Relaxed structures: ScIn2AlO6

A uniaxial stress strained ScIn2AlO6 along [1-100]. Positive strain is tensile. The atoms and the rest of the lattice relaxed, so that the only stress is the imposed one.

ScIn2AlO6 (R3), +1% uniaxial strain along [1-100], relaxed in PBEsol (VASP):
10
Lattice="-1.5411 -2.6232 -4.648 -1.5412 2.6318 -4.6528 3.0729 0.0042 -4.6473" pbc="T T T"
In -0.013 0.005 -12.083
Al -0.002 0.008 -9.082
O -1.328 -0.989 -8.126
O 1.535 -0.62 -8.126
O -0.224 1.637 -8.126
O 0.157 -1.983 -5.713
O -1.828 0.864 -5.71
O 1.659 1.128 -5.711
In -0.009 0.01 -5.035
Sc 0.005 0.003 -2.028

ScIn2AlO6 (R3), +2% uniaxial strain along [1-100], relaxed in PBEsol (VASP):
10
Lattice="-1.5598 -2.6087 -4.6352 -1.56 2.6259 -4.6449 3.0998 0.0084 -4.6334" pbc="T T T"
In -0.027 0.01 -12.055
Al -0.004 0.016 -9.057
O -1.349 -0.974 -8.106
O 1.547 -0.61 -8.105
O -0.233 1.639 -8.105
O 0.157 -1.97 -5.701
O -1.851 0.865 -5.695
O 1.668 1.126 -5.696
In -0.017 0.02 -5.026
Sc 0.01 0.006 -2.02

ScIn2AlO6 (R3), +3% uniaxial strain along [1-100], relaxed in PBEsol (VASP):
10
Lattice="-1.5789 -2.5939 -4.6235 -1.5795 2.6199 -4.638 3.1262 0.0124 -4.6199" pbc="T T T"
In -0.043 0.015 -12.029
Al -0.008 0.023 -9.035
O -1.371 -0.96 -8.087
O 1.557 -0.601 -8.086
O -0.243 1.641 -8.085
O 0.156 -1.957 -5.69
O -1.875 0.867 -5.681
O 1.677 1.123 -5.683
In -0.027 0.031 -5.019
Sc 0.015 0.009 -2.013

ScIn2AlO6 (R3), +3% uniaxial strain along [1-100], other dimensions held, relaxed in PBEsol (VASP):
10
Lattice="-1.5685 -2.6375 -4.6621 -1.5685 2.6375 -4.6621 3.1369 0 -4.6621" pbc="T T T"
In -0.011 -0.012 -12.111
Al 0.009 0 -9.104
O -1.357 -0.998 -8.153
O 1.577 -0.636 -8.155
O -0.22 1.639 -8.145
O 0.168 -1.989 -5.74
O -1.859 0.859 -5.723
O 1.69 1.123 -5.729
In -0.01 0.011 -5.046
Sc 0.013 0.004 -2.026
